Relaxed structures: HfTiO4

The crystal structure of HfTiO4 was changed from P-4m2 to I41/a, Cmmm or P21/c. The composition was held, and the atoms and the lattice relaxed within each structure's symmetry.

HfTiO4 (P21/c), relaxed in PBEsol (VASP):
{"group": "P2_1/c", "cell": {"a": 5.592, "b": 4.72, "c": 5.608, "beta": 113.36}, "sites": [["Hf", "2a", 0, 0, 0], ["O", "4e", 0.1619, 0.6827, 0.862], ["O", "4e", 0.3595, 0.203, 0.1656], ["Ti", "2d", 0.5, 0, 0.5]]}
